Trigonal HfPtSSe3 from first principles

This crystal was modelled from VPtSSe3 (P3m1; itself made from PtSe2 by substitution) by replacing V by Hf.

The geometry is from PBE+D3(BJ) (VASP, 500 eV cutoff) under symmetry constraints. Values from r2SCAN+D3(BJ) (our DFT code) and PBEsol+D3(BJ)-ATM (our DFT code) follow a separate relaxation.

Computing times, on virtual CPUs of a shared Intel Xeon (Granite Rapids) server
Method | k-points | One run
PBE+D3(BJ) (VASP) | 11×11×4 | not given
PBEsol+D3(BJ)-ATM (our DFT code) | 11×11×4 | 28 s on 1 CPU
r2SCAN+D3(BJ) (our DFT code) | 11×11×4 | 1.7 min on 1 CPU
HSE06 (our DFT code) | 6×6×2 | 3.3 min on 1 CPU
One run is the wall time to compute the 6-atom cell from scratch, at fixed geometry with those k-points, plus any analysis of its bands, orbitals and charges, which differs between methods.

The density of states is a broadened average over interpolated bands, and can be 20% or more from the value at the Fermi level itself. Spin-orbit coupling is left out of the properties listed below, though the crystal holds Pt. The formation energy's elemental references include the S8 molecule.

Band gap (eV): PBE+D3(BJ) gives 0.00, r2SCAN+D3(BJ) gives 0.54, PBEsol+D3(BJ)-ATM gives 0.00
Formation energy (eV/atom): PBE+D3(BJ) gives −0.930, r2SCAN+D3(BJ) gives −1.078, PBEsol+D3(BJ)-ATM gives −0.930
Volume per atom (Å³): PBE+D3(BJ) gives 21.99, r2SCAN+D3(BJ) gives 22.88, PBEsol+D3(BJ)-ATM gives 20.64
Density of states at E_F (states/eV per atom): PBE+D3(BJ) gives 0.11, PBEsol+D3(BJ)-ATM gives 0.17

It has no band gap in PBE+D3(BJ), and the states at the Fermi level are mainly Se p and Hf d.

data_HfPtSSe3
_symmetry_space_group_name_H-M 'P3m1'
_symmetry_Int_Tables_number 156
_cell_length_a 3.69
_cell_length_b 3.69
_cell_length_c 11.191
_cell_angle_alpha 90
_cell_angle_beta 90
_cell_angle_gamma 120
loop_
_atom_site_label
_atom_site_fract_x
_atom_site_fract_y
_atom_site_fract_z
S1 0.3333 0.6667 0.1324
Hf1 0 0 0.0081
Se1 0.6667 0.3333 0.3805
Se2 0.6667 0.3333 0.8633
Se3 0.3333 0.6667 0.6169
Pt1 0 0 0.4988